Relaxed structures: YScAlN3

The amount of Se in YScAlN3 was varied, by putting it in place of one N atom (next to 3 Sc and 3 Y) in cells of 54, 24 and 12 atoms. In each cell the atoms and the lattice relaxed.

Se substituting for N (next to 3 Sc and 3 Y) in YScAlN3 (P3m1), 3.7% Se, relaxed in PBE (Quantum ESPRESSO):
{"group": "R3m", "cell": {"a": 9.694, "c": 23.582}, "sites": [["Al", "3a", 0, 0, 0.3324], ["Al", "3a", 0, 0, 0.6648], ["Al", "3a", 0, 0, 0.9948], ["Al", "18c", 0.0047, 0.3345, 0.998], ["N", "3a", 0, 0, 0.505], ["N", "3a", 0, 0, 0.8376], ["N", "9b", 0.1087, 0.2175, 0.7111], ["N", "9b", 0.1094, 0.5547, 0.712], ["N", "9b", 0.111, 0.222, 0.3791], ["N", "9b", 0.2183, 0.1091, 0.6166], ["N", "9b", 0.2207, 0.1103, 0.9495], ["N", "9b", 0.221, 0.4421, 0.9504], ["N", "18c", 0.0004, 0.3357, 0.1718], ["Sc", "9b", 0.09, 0.545, 0.8993], ["Sc", "9b", 0.109, 0.5545, 0.2268], ["Sc", "9b", 0.1103, 0.5552, 0.5594], ["Se", "3a", 0, 0, 0.1731], ["Y", "9b", 0.2158, 0.4316, 0.7678], ["Y", "9b", 0.2218, 0.4437, 0.4425], ["Y", "9b", 0.222, 0.111, 0.4434]]}

Se substituting for N (next to 3 Sc and 3 Y) in YScAlN3 (P3m1), 8.33% Se, relaxed in PBE (Quantum ESPRESSO):
{"group": "P3m1", "cell": {"a": 6.514, "c": 7.972}, "sites": [["Al", "1a", 0, 0, 0.3229], ["Al", "3d", 0.003, 0.5015, 0.3269], ["N", "1b", "1/3", "2/3", 0.4599], ["N", "1c", "2/3", "1/3", 0.1892], ["N", "3d", 0.1668, 0.3337, 0.1851], ["N", "3d", 0.336, 0.168, 0.4689], ["N", "3d", 0.5002, 0.0003, 0.8496], ["Sc", "1b", "1/3", "2/3", 0.0043], ["Sc", "3d", 0.3562, 0.1781, 0.0301], ["Se", "1a", 0, 0, 0.8521], ["Y", "1c", "2/3", "1/3", 0.6706], ["Y", "3d", 0.1736, 0.3472, 0.6396]]}

Se substituting for N (next to 3 Sc and 3 Y) in YScAlN3 (P3m1), 16.7% Se, relaxed in PBE (Quantum ESPRESSO):
12
Lattice="3.2678 0 0 -1.6339 2.83 0 0 0 16.5989" pbc="T T T"
N 1.634 0.943 1.375
Al 0 1.887 2.374
N 0 0 3.598
Y 1.634 0.943 4.931
Se 0 1.887 7.067
Sc 0 0 8.978
N 1.634 0.943 10.046
Al 0 1.887 11.379
N 0 0 12.296
Y 1.634 0.943 13.921
N 0 1.887 15.339
Sc 0 0 16.588
